Crystal record: Nb3Mn3Al2 (R3m)

This crystal was derived from V3Mn3Al2 (R3m) by replacing V by Nb.

PBE: plane-wave DFT (VASP), gave the structure
PET-OMat-S: machine-learned potential, relaxed for itself
rSCAN: meta-GGA DFT (VASP), at the PBE geometry
PBEsol: plane-wave DFT (GPAW), at the PBE geometry

Computing times, on virtual CPUs of a shared server
Method | k-points | One run
PBE (VASP) | 10×10×10 | not given
PBEsol (GPAW) | 10×10×10 | 25 min on 4 CPUs
rSCAN (VASP) | 10×10×10 | not given
PET-OMat-S | n/a | under 1 s on 1 CPU
One run is the wall time to compute the 8-atom cell from scratch, at fixed geometry with those k-points, plus any analysis of its bands, orbitals and charges, which differs between methods.

The density of states is a broadened average over interpolated bands, and can be 20% or more from the value at the Fermi level itself. The formation energy's elemental references include antiferromagnetic fcc Mn. The spins were started parallel, and another order may lie lower.

The crystal is trigonal (R3m). Its primitive cell in fractional coordinates:
a, b, c = 4.356, 4.356, 7.624 Å; α, β, γ = 90°, 106.6°, 120°
Al 0.7411 0.8706 0.6117
Al 0.7548 0.3774 0.1323
Nb 0.2599 0.6299 0.8898
Nb 0.2446 0.1223 0.3669
Nb 0.4996 0.2498 0.7494
Mn 0.5021 0.7511 0.2532
Mn 0.0017 0.0008 0.0025
Mn 0.9957 0.4978 0.4935

Property | Method and value
Formation energy (eV/atom) | PBE gives −0.139, PET-OMat-S gives −0.133
Spin moment per atom (μB) | PBE gives 0.65, rSCAN gives 0.85, PBEsol gives 0.50
Volume per atom (Å³) | PBE gives 14.79, PET-OMat-S gives 14.81
Bulk modulus (GPa) | PET-OMat-S gives 133
Density of states at E_F (states/eV per atom) | PBE gives 0.86, rSCAN gives 0.67, PBEsol gives 1.07

It has no band gap in PBE, and the states at the Fermi level are mainly Mn d and Nb d.

At 0 K, PET-OMat-S finds no imaginary vibration in a supercell of 32 atoms.